Relaxed structures: Co2PtCu

Films of Co2PtCu with (110) faces were cut to different thicknesses. Each has the bulk's composition, and bare surfaces. Indices refer to the conventional cell of the ordered crystal (Pmmm). On the tetragonal axes of the simpler crystal in which Cu and Pt aren't told apart, (110) is of the type {101}. The in-plane lattice was held at the bulk's, and all atoms relaxed.

The (110) surface of Co2PtCu (Pmmm), 4.2 Å film, spin-polarized, relaxed in PBEsol (VASP):
8
Lattice="5.0544 0 0 0 4.4752 0 0 0 15.1124" pbc="T T F"
Cu 0 2.934 6.429
Pt 2.527 3.006 6.49
Co 1.186 0.693 6.6
Co 3.868 0.693 6.6
Co 1.186 3.749 8.513
Co 3.868 3.749 8.513
Pt 2.527 1.437 8.622
Cu 0 1.508 8.683

The (110) surface of Co2PtCu (Pmmm), 6.3 Å film, spin-polarized, relaxed in PBEsol (VASP):
12
Lattice="5.0544 0 0 0 4.4752 0 0 0 17.2248" pbc="T T F"
Cu 0 2.927 6.465
Pt 2.527 2.984 6.498
Co 1.205 0.673 6.578
Co 3.85 0.673 6.578
Cu 0 1.47 8.612
Pt 2.527 1.47 8.612
Co 1.188 3.708 8.612
Co 3.866 3.708 8.612
Co 1.205 2.267 10.647
Co 3.85 2.267 10.647
Pt 2.527 4.431 10.727
Cu 0 0.012 10.76

The (110) surface of Co2PtCu (Pmmm), 8.4 Å film, spin-polarized, relaxed in PBEsol (VASP):
16
Lattice="5.0544 0 0 0 4.4752 0 0 0 19.3372" pbc="T T F"
Cu 0 2.938 6.425
Pt 2.527 2.998 6.489
Co 1.196 0.696 6.591
Co 3.859 0.696 6.591
Co 1.177 3.745 8.544
Co 3.878 3.745 8.544
Cu 0 1.519 8.647
Pt 2.527 1.517 8.651
Cu 0 4.393 10.69
Pt 2.527 4.396 10.686
Co 1.177 2.168 10.793
Co 3.878 2.168 10.793
Co 1.196 0.742 12.746
Co 3.859 0.742 12.746
Pt 2.527 2.915 12.848
Cu 0 2.974 12.912
